Crystal record: Y2Se2Te (P-3m1)

This crystal was derived from Y2S2Te (P-3m1) by replacing S by Se.

How was it computed?
We optimised the atoms and lattice with plane-wave r2SCAN in VASP, keeping the symmetry. For comparison we relaxed it with the hybrid HSE06 (VASP).

Computing times, on virtual CPUs of a shared Intel Xeon server
Method | k-points | One run
r2SCAN (VASP) | 7×7×4 | not given
TASK (GPAW) | 7×7×4 | 2.9 min on 2 CPUs
r2SCAN-L (VASP) | 7×7×4 | not given
DD-PBE0 (VASP) | 4×4×2 | not given
HSE06 (VASP) | 4×4×2 | not given
One run is the wall time to compute the 5-atom cell from scratch, at fixed geometry with those k-points, plus any analysis of its bands, orbitals and charges, which differs between methods. One run of DD-PBE0 (VASP) leaves out the run for its permittivity. Semilocal runs correct the energies, forces and stresses of HSE06 (VASP) for a coarse k-mesh, and a single run's time leaves them out.

Spin-orbit coupling is left out of the gap, though the crystal holds Te. A mobility here is the drift mobility that phonons alone allow, with no impurities, defects or alloy disorder; a Hall mobility can be 0.6 to 2 times that. It is from the Boltzmann equation at the r2SCAN geometry, with bands fitted to a separate HSE06 run and spin–orbit coupling added. The phonons and couplings are PBEsol's, as the program for them takes no meta-GGA. The phonons are adjusted to match the speeds of sound and zone-centre vibrations of r2SCAN (VASP), and PBEsol's permittivity is lowered by a rule tuned to measured ones. In tests with r2SCAN the mobility was 0.7 to 1.2 times the highest measured one for the purest crystals (Si, Ge, GaAs and InP). Across 33 crystals this ratio was typically 1.3, as it was with PBEsol, and between 0.8 and 5 in four cases out of five. A change of under about 10% can be numerical. The HSE06 k-mesh is coarse, which can put its gap about 0.05 eV off.

Where are the atoms?
{"space_group": "P-3m1 (No. 164)", "abc_angstrom": [4.608, 4.608, 7.89], "angles": [90, 90, 120], "sites": [["Se", "2d", 0.6667, 0.3333, 0.3647], ["Y", "2d", 0.3333, 0.6667, 0.256], ["Te", "1a", 0, 0, 0]]}

What does the calculation predict?
Band gap (eV): r2SCAN gives 1.67, HSE06 gives 1.99
Formation energy (eV/atom): r2SCAN gives −1.960, HSE06 gives −1.934
Volume per atom (Å³): r2SCAN gives 29.02, HSE06 gives 28.75
Electron mobility at 300 K (mean over directions), in cm²/(V s): r2SCAN gives 67.0

In r2SCAN the gap is indirect; the valence edge is mainly Se p and Te p; the conduction edge is mainly Y d and Y s. LDA in the program VASP disagrees on the band gap, giving 1.04 eV. PBEsol in the program Quantum ESPRESSO disagrees on the band gap, giving 1.12 eV.

What is known of its stability?
At 0 K, r2SCAN finds no imaginary vibration at the zone centre.